Crystal record: Ag2Li2ZrO4 (C2/m)

This crystal was built from Na2Li2ZrO4 (C2/m) by replacing Na by Ag.

Structure relaxed by r2SCAN in our DFT code. Also run on that structure: the hybrid HSE06 (VASP) and RPA@r2SCAN (VASP). Relaxed separately: PBEsol (our DFT code).

Computing times, on virtual CPUs of a shared Intel Xeon server
Method | k-points | One run
r2SCAN (our DFT code) | 9×9×9 | 3.5 min on 1 CPU
PBEsol (our DFT code) | 9×9×9 | 2 min on 1 CPU
r2SCAN+D3(BJ)-ATM (our DFT code) | 9×9×9 | 2.1 min on 1 CPU
RS-DDH (VASP) | 5×5×5 | not given
HSE06 (VASP) | 5×5×5 | not given
RPA@r2SCAN (VASP) | n/a | not given
One run is the wall time to compute the 9-atom cell from scratch, at fixed geometry with those k-points, plus any analysis of its bands, orbitals and charges, which differs between methods. One run of RS-DDH (VASP) leaves out the run for its permittivity. The RPA's time for a cell covers about twenty starts of its program, on the primitive cell and several k-meshes, which count as one run.

A machine-learned potential finds that this structure, once disturbed, distorts and gains at least 114 meV per atom. The RPA's numerical error is about 5 meV per atom in a crystal with a clear gap and 15 in one without, or at times three times that, so it doesn't resolve smaller differences.

The crystal is monoclinic (C2/m). Its primitive cell in extended XYZ format, in Å:
9
Lattice="0 -3.2359 0 -5.7488 1.6179 -0.3957 -1.2164 1.6179 -6.1224" pbc="T T T"
Li -5.754 0 -2.803
Li -1.211 0 -3.715
O -5.944 0 -4.692
O -1.021 0 -1.826
O -2.331 0 -5.299
O -4.634 0 -1.219
Ag -2.772 -1.618 -1.492
Ag -4.193 1.618 -5.026
Zr 0 0 0

Zr has 6 O at 2.09 to 2.13 Å; Ag has 4 O at 2.41 to 2.48 Å.

Property | r2SCAN | HSE06 | PBEsol | RPA@r2SCAN
Band gap (eV) | 1.32 | 2.34 | 0.89 | n/a
Formation energy (eV/atom) | −1.889 | n/a | −1.728 | −1.884
Volume per atom (Å³) | 12.48 | n/a | 12.30 | n/a
Mean static permittivity | 17.1 | n/a | 19.7 | n/a
Harmonic-mean electron mass (m_e) | 0.458 | n/a | 0.437 | n/a
Harmonic-mean hole mass (m_e) | 1.22 | n/a | 1.17 | n/a

In r2SCAN the gap is indirect; the valence edge is mainly O p and Ag d.

At 0 K, r2SCAN finds no imaginary vibration at the zone centre, though PBEsol finds it unstable against strain.